Ag2CdPbS2Te2 (Fmm2)

Ag2CdPbS2Te2 was built from Ag2CdSnS2Te2 (Fmm2) by replacing Sn by Pb.

Method
Our DFT code relaxed the cell in r2SCAN, with our DFT code's soft PAW datasets, plane waves to 500 eV, Gaussian smearing of 0.1 eV. That geometry also served for AM05 (Quantum ESPRESSO). A copy was also relaxed with PBEsol (our DFT code) and the machine-learned potential PET-MAD-S 1.6.

Computing times, on virtual CPUs of a shared AMD EPYC server
Method | k-points | One run
r2SCAN (our DFT code) | 7×7×7 | 3.2 min on 1 CPU
PBEsol (our DFT code) | 7×7×7 | 2 min on 1 CPU
AM05 (Quantum ESPRESSO) | 7×7×7 | not given
revTPSS (VASP) | 7×7×7 | not given
TASK (VASP) | 7×7×7 | not given
HSE06 (VASP) | 4×4×4 | not given
PET-MAD-S 1.6 | n/a | under 1 s on 1 CPU
One run is the wall time to compute the 8-atom cell from scratch, at fixed geometry with those k-points, plus any analysis of its bands, orbitals and charges, which differs between methods.

The formation energy's elemental references include the S8 molecule. The density of states is a broadened average over interpolated bands, and can be 20% or more from the value at the Fermi level itself.

Properties
Property | Method and value
Formation energy (eV/atom) | r2SCAN gives −0.261, PBEsol gives −0.144, PET-MAD-S 1.6 gives −0.271
Volume per atom (Å³) | r2SCAN gives 29.75, PBEsol gives 28.75, PET-MAD-S 1.6 gives 29.79
Bulk modulus (GPa) | PET-MAD-S 1.6 gives 45
Density of states at E_F (states/eV per atom) | r2SCAN gives 0.32, PBEsol gives 0.41, AM05 gives 0.39
Highest phonon at Γ (cm⁻¹) | r2SCAN gives 245, PBEsol gives 254, PET-MAD-S 1.6 gives 255

It has no band gap in r2SCAN.

Stability
At 0 K, r2SCAN finds no imaginary vibration at the zone centre.

Structure
data_Ag2CdPbS2Te2
_symmetry_space_group_name_H-M 'Fmm2'
_symmetry_Int_Tables_number 42
_cell_length_a 8.494
_cell_length_b 8.931
_cell_length_c 12.551
_cell_angle_alpha 90
_cell_angle_beta 90
_cell_angle_gamma 90
loop_
_atom_site_label
_atom_site_fract_x
_atom_site_fract_y
_atom_site_fract_z
S1 0.2548 0 0.0978
Ag1 0.25 0.25 0.002
Cd1 0 0 0.2075
Pb1 0 0 0.7248
Te1 0 0.2373 0.3581